Computed properties of BiSbNb2Cl16 (C2)

This crystal was modelled from BiNbCl8 (P2; itself made from HfCl4 by substitution) by replacing 50% of the Bi by Sb in an ordered pattern.

How was it computed?
We optimised the atoms and lattice with plane-wave PBE+D3(BJ) in GPAW, keeping the symmetry. We then ran the hybrid HSE06@PBE (GPAW) on the result. For comparison we relaxed it with the machine-learned potential MACE-MPA-0+D3(BJ).

Computing times, on virtual CPUs of a shared server
Method | k-points | One run
PBE+D3(BJ) (GPAW) | 3×3×3 | 6.6 min on 8 CPUs
r2SCAN+rVV10 (VASP) | 3×3×3 | not given
HSE06@PBE (GPAW) | 2×1×1 | 2.5 min on 4 CPUs
MACE-MPA-0+D3(BJ) | n/a | under 1 s on 1 CPU
One run is the wall time to compute the 20-atom cell from scratch, at fixed geometry with those k-points, plus any analysis of its bands, orbitals and charges, which differs between methods.

Spin-orbit coupling is left out of the properties listed below, though the crystal holds Bi.

Where are the atoms?
data_BiSbNb2Cl16
_symmetry_space_group_name_H-M 'C2'
_symmetry_Int_Tables_number 5
_cell_length_a 12.42
_cell_length_b 15.011
_cell_length_c 7.338
_cell_angle_alpha 90
_cell_angle_beta 123.46
_cell_angle_gamma 90
loop_
_atom_site_label
_atom_site_fract_x
_atom_site_fract_y
_atom_site_fract_z
Cl1 0.023 0.3183 0.7824
Cl2 0.4775 0.316 0.218
Cl3 0.2454 0.9277 0.232
Cl4 0.2497 0.4293 0.2316
Cl5 0.0215 0.0591 0.2792
Cl6 0.0233 0.5521 0.2681
Cl7 0.2445 0.7021 0.2174
Cl8 0.24 0.2043 0.2173
Nb1 0.2509 0.8294 0.0015
Sb1 0 0.1636 0.5
Bi1 0 0.6597 0.5

What does the calculation predict?
Property | PBE+D3(BJ) | HSE06@PBE | MACE-MPA-0+D3(BJ)
Band gap (eV) | 1.54 | 2.71 | n/a
Formation energy (eV/atom) | −1.235 | n/a | −1.303
Volume per atom (Å³) | 28.53 | n/a | 28.96
Bulk modulus (GPa) | n/a | n/a | 9

In PBE+D3(BJ) the gap is nearly direct in this ordered cell; the valence edge is mainly Cl p; the conduction edge is mainly Nb d.

What is known of its stability?
At 0 K, MACE-MPA-0+D3(BJ) finds no imaginary vibration in a supercell of 40 atoms.